Relaxed structures: Ga2Ge2O7

Films of Ga2Ge2O7 with (010) faces were cut to different thicknesses. Each has the bulk's composition, and bare surfaces. Indices refer to the conventional cell of the ordered crystal (C2/m). The in-plane lattice was held at the bulk's, and all atoms relaxed.

The (010) surface of Ga2Ge2O7 (C2/m), 4.3 Å film, relaxed in HSE06:
11
Lattice="4.8912 -0.0404 0 -1.1803 5.9827 0 0 0 16.2869" pbc="T T F"
O 3.756 1.383 6.62
O -0.045 4.559 6.62
Ga 0 0 6.797
O 1.269 0.58 8.143
Ge 2.819 1.535 8.143
O 1.855 2.971 8.143
Ge 0.892 4.408 8.143
O 2.442 5.362 8.143
Ga 0 0 9.49
O 3.756 1.383 9.667
O -0.045 4.559 9.667

The (010) surface of Ga2Ge2O7 (C2/m), 4.3 Å film, relaxed in PBEsol:
11
Lattice="4.9059 0 0 -1.1345 5.9617 0 0 0 16.2869" pbc="T T F"
O 3.785 1.438 6.589
O -0.014 4.524 6.589
Ga 0 0 6.777
O 1.284 0.56 8.143
Ge 2.856 1.534 8.143
O 1.886 2.981 8.143
Ge 0.916 4.428 8.143
O 2.487 5.402 8.143
Ga 0 0 9.51
O 3.785 1.438 9.698
O -0.014 4.524 9.698

The (010) surface of Ga2Ge2O7 (C2/m), 4.3 Å film, relaxed in r2SCAN:
11
Lattice="4.8875 -0.0509 0 -1.1921 6.0005 0 0 0 16.2869" pbc="T T F"
O 3.759 1.387 6.616
O -0.064 4.562 6.616
Ga 0 0 6.795
O 1.268 0.575 8.143
Ge 2.819 1.537 8.143
O 1.848 2.975 8.143
Ge 0.877 4.413 8.143
O 2.427 5.374 8.143
Ga 0 0 9.492
O 3.759 1.387 9.671
O -0.064 4.562 9.671

The (010) surface of Ga2Ge2O7 (C2/m), 8.5 Å film, relaxed in HSE06:
22
Lattice="4.8912 -0.0404 0 -1.1803 5.9827 0 0 0 20.5591" pbc="T T F"
O 3.651 1.189 6.579
O 0.06 4.753 6.579
Ga 0 0 6.992
O 1.855 2.971 7.433
Ge 2.684 1.568 8
Ge 1.027 4.375 8
O 1.193 0.626 8.38
O 2.518 5.317 8.38
O 3.629 1.663 9.49
O 0.082 4.28 9.49
Ga 0 0 9.86
Ga -0.59 2.991 10.699
O 0.672 1.288 11.07
O 3.039 4.654 11.07
O 3.108 2.325 12.179
O 0.603 3.617 12.179
Ge 1.617 1.383 12.559
Ge 2.094 4.559 12.559
O 2.446 -0.02 13.126
Ga -0.59 2.991 13.567
O 0.65 1.762 13.98
O 3.061 4.18 13.98

The (010) surface of Ga2Ge2O7 (C2/m), 8.5 Å film, relaxed in PBEsol:
22
Lattice="4.9059 0 0 -1.1345 5.9617 0 0 0 20.5591" pbc="T T F"
O 3.68 1.249 6.528
O 0.091 4.713 6.528
Ga 0 0 6.949
O 1.886 2.981 7.426
Ge 2.72 1.563 7.992
Ge 1.052 4.398 7.992
O 1.211 0.601 8.352
O 2.56 5.361 8.352
O 3.652 1.673 9.509
O 0.119 4.288 9.509
Ga 0 0 9.854
Ga -0.567 2.981 10.705
O 0.686 1.307 11.05
O 3.085 4.654 11.05
O 3.128 2.38 12.207
O 0.644 3.582 12.207
Ge 1.619 1.417 12.567
Ge 2.152 4.544 12.567
O 2.453 0 13.133
Ga -0.567 2.981 13.61
O 0.658 1.732 14.031
O 3.113 4.23 14.031

The (010) surface of Ga2Ge2O7 (C2/m), 8.5 Å film, relaxed in r2SCAN:
22
Lattice="4.8875 -0.0509 0 -1.1921 6.0005 0 0 0 20.5591" pbc="T T F"
O 3.647 1.182 6.578
O 0.049 4.767 6.578
Ga 0 0 6.998
O 1.848 2.975 7.4
Ge 2.675 1.576 7.996
Ge 1.021 4.373 7.996
O 1.182 0.638 8.387
O 2.513 5.311 8.387
O 3.616 1.66 9.492
O 0.08 4.289 9.492
Ga 0 0 9.862
Ga -0.596 3 10.698
O 0.676 1.289 11.067
O 3.02 4.661 11.067
O 3.109 2.311 12.172
O 0.586 3.639 12.172
Ge 1.617 1.373 12.563
Ge 2.079 4.576 12.563
O 2.444 -0.025 13.159
Ga -0.596 3 13.561
O 0.645 1.767 13.981
O 3.051 4.182 13.981

The (010) surface of Ga2Ge2O7 (C2/m), 12.8 Å film, relaxed in HSE06:
33
Lattice="4.8912 -0.0404 0 -1.1803 5.9827 0 0 0 24.8314" pbc="T T F"
O 3.648 1.194 6.596
O 0.063 4.749 6.596
Ga 0 0 6.982
O 1.855 2.971 7.384
Ge 2.668 1.583 8.008
Ge 1.043 4.359 8.008
O 1.175 0.631 8.376
O 2.536 5.312 8.376
O 3.524 1.69 9.539
O 0.187 4.252 9.539
Ga 0 0 9.829
Ga -0.59 2.991 10.755
O 0.587 1.389 10.973
O 3.123 4.554 10.973
O 2.446 -0.02 12.416
Ge 1.602 1.479 12.416
O 3.055 2.535 12.416
O 0.656 3.407 12.416
Ge 2.109 4.463 12.416
O 0.587 1.389 13.859
O 3.123 4.554 13.859
Ga -0.59 2.991 14.076
Ga 0 0 15.002
O 3.524 1.69 15.292
O 0.187 4.252 15.292
O 1.175 0.631 16.456
O 2.536 5.312 16.456
Ge 2.668 1.583 16.823
Ge 1.043 4.359 16.823
O 1.855 2.971 17.447
Ga 0 0 17.849
O 3.648 1.194 18.235
O 0.063 4.749 18.235

The (010) surface of Ga2Ge2O7 (C2/m), 12.8 Å film, relaxed in PBEsol:
33
Lattice="4.9059 0 0 -1.1345 5.9617 0 0 0 24.8314" pbc="T T F"
O 3.677 1.253 6.527
O 0.094 4.709 6.527
Ga 0 0 6.924
O 1.886 2.981 7.368
Ge 2.705 1.577 7.984
Ge 1.066 4.385 7.984
O 1.195 0.606 8.331
O 2.577 5.356 8.331
O 3.558 1.69 9.539
O 0.213 4.272 9.539
Ga 0 0 9.808
Ga -0.567 2.981 10.734
O 0.617 1.397 10.942
O 3.154 4.564 10.942
O 2.453 0 12.416
Ge 1.611 1.509 12.416
O 3.093 2.566 12.416
O 0.679 3.396 12.416
Ge 2.16 4.453 12.416
O 0.617 1.397 13.889
O 3.154 4.564 13.889
Ga -0.567 2.981 14.098
Ga 0 0 15.024
O 3.558 1.69 15.293
O 0.213 4.272 15.293
O 1.195 0.606 16.501
O 2.577 5.356 16.501
Ge 2.705 1.577 16.847
Ge 1.066 4.385 16.847
O 1.886 2.981 17.464
Ga 0 0 17.907
O 3.677 1.253 18.305
O 0.094 4.709 18.305

The (010) surface of Ga2Ge2O7 (C2/m), 12.8 Å film, relaxed in r2SCAN:
33
Lattice="4.8875 -0.0509 0 -1.1921 6.0005 0 0 0 24.8314" pbc="T T F"
O 3.645 1.19 6.601
O 0.05 4.759 6.601
Ga 0 0 6.992
O 1.848 2.975 7.361
Ge 2.659 1.592 8.011
Ge 1.036 4.357 8.011
O 1.165 0.641 8.385
O 2.531 5.309 8.385
O 3.504 1.691 9.552
O 0.191 4.259 9.552
Ga 0 0 9.835
Ga -0.596 3 10.762
O 0.585 1.392 10.972
O 3.111 4.558 10.972
O 2.444 -0.025 12.416
Ge 1.601 1.475 12.416
O 3.055 2.532 12.416
O 0.641 3.417 12.416
Ge 2.094 4.474 12.416
O 0.585 1.392 13.859
O 3.111 4.558 13.859
Ga -0.596 3 14.069
Ga 0 0 14.996
O 3.504 1.691 15.279
O 0.191 4.259 15.279
O 1.165 0.641 16.446
O 2.531 5.309 16.446
Ge 2.659 1.592 16.82
Ge 1.036 4.357 16.82
O 1.848 2.975 17.471
Ga 0 0 17.84
O 3.645 1.19 18.23
O 0.05 4.759 18.23
